Relaxed structures: NbSe2

In NbSe2, every Se atom was replaced by S or Te. Each began in the structure of NbSe2, and the atoms and the lattice relaxed within its symmetry.

NbS2 (R3m), relaxed in vdW-DF3-opt2 (Quantum ESPRESSO):
{"group": "R3m", "cell": {"a": 3.322, "c": 18.008}, "sites": [["Nb", "3a", 0, 0, 0.9999], ["S", "3a", 0, 0, 0.2464], ["S", "3a", 0, 0, 0.4205]]}

NbTe2 (R3m), relaxed in rVV10 (our DFT code):
{"group": "R3m", "cell": {"a": 3.736, "c": 20.837}, "sites": [["Nb", "3a", 0, 0, 0.0001], ["Te", "3a", 0, 0, 0.5778], ["Te", "3a", 0, 0, 0.7553]]}

NbTe2 (R3m), relaxed in vdW-DF3-opt2 (Quantum ESPRESSO):
{"group": "R3m", "cell": {"a": 3.674, "c": 20.475}, "sites": [["Nb", "3a", 0, 0, 0.0001], ["Te", "3a", 0, 0, 0.5767], ["Te", "3a", 0, 0, 0.7564]]}

NbTe2 (R3m), relaxed in r2SCAN+rVV10 (VASP):
{"group": "R3m", "cell": {"a": 3.701, "c": 20.739}, "sites": [["Nb", "3a", 0, 0, 0.9999], ["Te", "3a", 0, 0, 0.2456], ["Te", "3a", 0, 0, 0.4213]]}

NbS2 (R3m), held on the lattice of NbSe2, relaxed in r2SCAN+D3(BJ) (our DFT code):
{"group": "R3m", "cell": {"a": 3.459, "c": 19.159}, "sites": [["Nb", "3a", 0, 0, 0], ["S", "3a", 0, 0, 0.254], ["S", "3a", 0, 0, 0.4128]]}

NbS2 (R3m), held on the lattice of NbSe2, relaxed in rVV10 (our DFT code):
{"group": "R3m", "cell": {"a": 3.507, "c": 19.28}, "sites": [["Nb", "3a", 0, 0, 0], ["S", "3a", 0, 0, 0.2534], ["S", "3a", 0, 0, 0.4134]]}

NbS2 (R3m), held on the lattice of NbSe2, relaxed in LDA (GPAW):
{"group": "R3m", "cell": {"a": 3.389, "c": 18.434}, "sites": [["Nb", "3a", 0, 0, 0.9999], ["S", "3a", 0, 0, 0.2512], ["S", "3a", 0, 0, 0.4157]]}

NbS2 (R3m), held on the lattice of NbSe2, relaxed in vdW-DF3-opt2 (Quantum ESPRESSO):
{"group": "R3m", "cell": {"a": 3.447, "c": 19.021}, "sites": [["Nb", "3a", 0, 0, 0], ["S", "3a", 0, 0, 0.5859], ["S", "3a", 0, 0, 0.7473]]}

NbS2 (R3m), held on the lattice of NbSe2, relaxed in HSE06+D3(BJ) (our DFT code):
{"group": "R3m", "cell": {"a": 3.386, "c": 18.322}, "sites": [["Nb", "3a", 0, 0, 0], ["S", "3a", 0, 0, 0.2503], ["S", "3a", 0, 0, 0.4166]]}

NbS2 (R3m), held on the lattice of NbSe2, relaxed in optB88-vdW (CP2K):
{"group": "R3m", "cell": {"a": 3.5, "c": 19.543}, "sites": [["Nb", "3a", 0, 0, 0], ["S", "3a", 0, 0, 0.2545], ["S", "3a", 0, 0, 0.4123]]}
